Relaxed structures: Ge6SSe2Te3

In Ge6SSe2Te3, every Ge atom was replaced by Sn or Pb. Each began in the structure of Ge6SSe2Te3, and the atoms and the lattice relaxed within its symmetry.

Sn6SSe2Te3 (C2/m), held on the lattice of Ge6SSe2Te3, relaxed in PBE (Quantum ESPRESSO):
{"group": "C2/m", "cell": {"a": 7.113, "b": 12.317, "c": 7.086, "beta": 109.54}, "sites": [["S", "2d", 0, 0.5, 0.5], ["Se", "4h", 0, 0.1649, 0.5], ["Sn", "4i", 0.248, 0.5, 0.2674], ["Sn", "8j", 0.2376, 0.3371, 0.726], ["Te", "2a", 0, 0, 0], ["Te", "4g", 0, 0.3286, 0]]}
